Y2Ni4SnSi3 (Amm2)

Y2Ni4SnSi3 was derived from YMn2Si2 (I4/mmm) by replacing 25% of the Si by Sn in an ordered pattern, then replacing Mn by Ni.

The geometry is from r2SCAN (500 eV cutoff) under symmetry constraints. Values from the hybrid HSE06, PBEsol and the machine-learned potential PET-OMat-S follow a separate relaxation.

Computing times, on virtual CPUs of a shared AMD EPYC server
Method | k-points | One run
r2SCAN | 6×7×7 | 2.3 min on 1 CPU
PBEsol | 6×7×7 | 85 s on 1 CPU
r2SCAN (second run) | 6×7×7 | 86 s on 1 CPU
HSE06 | 6×7×7 | 88 s on 8 CPUs
PET-OMat-S | n/a | under 1 s on 1 CPU
PBEsol+DMFT (w2dynamics) | 8×8×6 | not given
One run is the wall time to compute the 10-atom cell from scratch, at fixed geometry with those k-points, plus any analysis of its bands, orbitals and charges, which differs between methods. DMFT's k-points and times are for primitive cells, which can have fewer atoms, and one run covers its bands and all the iterations of its loop.

The properties listed below are for a state with no moment on Ni. HSE06 tends to make a metal's bands too wide and its moments too large, so a GGA is often nearer to measurement. The density of states is a broadened average over interpolated bands, and can be 20% or more from the value at the Fermi level itself.

data_Y2Ni4SnSi3
_symmetry_space_group_name_H-M 'Amm2'
_symmetry_Int_Tables_number 38
_cell_length_a 5.823
_cell_length_b 5.687
_cell_length_c 9.631
_cell_angle_alpha 90
_cell_angle_beta 90
_cell_angle_gamma 90
loop_
_atom_site_label
_atom_site_fract_x
_atom_site_fract_y
_atom_site_fract_z
Sn1 0 0 0.6323
Si1 0.5 0 0.1227
Si2 0.5 0 0.872
Si3 0 0 0.3534
Ni1 0.2745 0.2338 0.2565
Y1 0 0 0.9935
Y2 0.5 0 0.5001

Property | r2SCAN | HSE06 | PBEsol | PET-OMat-S
Formation energy (eV/atom) | −0.761 | −0.788 | −0.805 | −0.741
Volume per atom (Å³) | 15.95 | 15.89 | 15.67 | 16.13
Bulk modulus (GPa) | n/a | n/a | 135 | 123
Density of states at E_F (states/eV per atom) | 0.59 | 0.41 | 0.63 | n/a
Shear modulus (GPa) | n/a | n/a | 55 | 47
Debye temperature from elasticity (K) | n/a | n/a | 387 | 360
Highest phonon at Γ (cm⁻¹) | 396 | n/a | 413 | 412

It has no band gap in r2SCAN, and the states at the Fermi level are mainly Ni d and Y d. It has none in HSE06 either. Dynamical mean-field theory (PBEsol+DMFT in w2dynamics; U = 8.5 eV and J = 0.93 eV on Ni d) describes the paramagnet at 600 K. Such results depend on U and J. The paramagnet is a Fermi liquid. It has a mass enhancement of 1.2 and no large unscreened d moment.

At 0 K, r2SCAN finds no imaginary vibration at the zone centre, though PET-OMat-S finds it unstable, with imaginary vibration in a supercell of 80 atoms (down to 43i cm⁻¹).